Crystal record: MgMn2Te3 (P-3m1)

MgMn2Te3 was built from CdMn2Te3 (P-3m1; itself made from MnTe by substitution) by replacing Cd by Mg.

VASP relaxed the cell in PBE, with PBE PAW potentials (Mg, Mn_pv, Te), a 500 eV cutoff, Gaussian smearing of 0.1 eV. That geometry also served for the hybrid HSEsol (VASP) and PBEsol (GPAW). A copy was also relaxed with the machine-learned potential SevenNet-l3i5.

Computing times, on virtual CPUs of a shared server
Method | k-points | One run
PBE (VASP) | 9×9×2 | not given
PBEsol (GPAW) | 9×9×2 | 3.1 min on 8 CPUs
HSEsol (VASP) | 5×5×1 | not given
SevenNet-l3i5 | n/a | under 1 s on 1 CPU
One run is the wall time to compute the 12-atom cell from scratch, at fixed geometry with those k-points, plus any analysis of its bands, orbitals and charges, which differs between methods.

The HSEsol k-mesh misses a band edge, which was reached by a step of 0.23 eV along the PBE bands. Spin-orbit coupling is left out of the properties listed below, though the crystal holds Te. The formation energy's elemental references include antiferromagnetic fcc Mn. Bulk MgMn2Te3 was computed with one antiparallel order, which can lower its symmetry. At its relaxed geometry under PBE, the parallel order ends about 125 meV per magnetic atom higher, and no other order was tried.

data_MgMn2Te3
_symmetry_space_group_name_H-M 'P-3m1'
_symmetry_Int_Tables_number 164
_cell_length_a 4.165
_cell_length_b 4.165
_cell_length_c 19.905
_cell_angle_alpha 90
_cell_angle_beta 90
_cell_angle_gamma 120
loop_
_atom_site_label
_atom_site_fract_x
_atom_site_fract_y
_atom_site_fract_z
Mn1 0 0 0
Mn2 0 0 0.1597
Mn3 0 0 0.5
Mg1 0 0 0.3298
Te1 0.3333 0.6667 0.0799
Te2 0.6667 0.3333 0.2422
Te3 0.3333 0.6667 0.4173

Band gap (eV): PBE gives 0.11, HSEsol gives 1.56, PBEsol gives 0.02
Formation energy (eV/atom): PBE gives −0.355, SevenNet-l3i5 gives −0.327
Volume per atom (Å³): PBE gives 24.92, SevenNet-l3i5 gives 25.20
Bulk modulus (GPa): SevenNet-l3i5 gives 39

At 0 K, SevenNet-l3i5 finds a vibration that is very soft or unstable.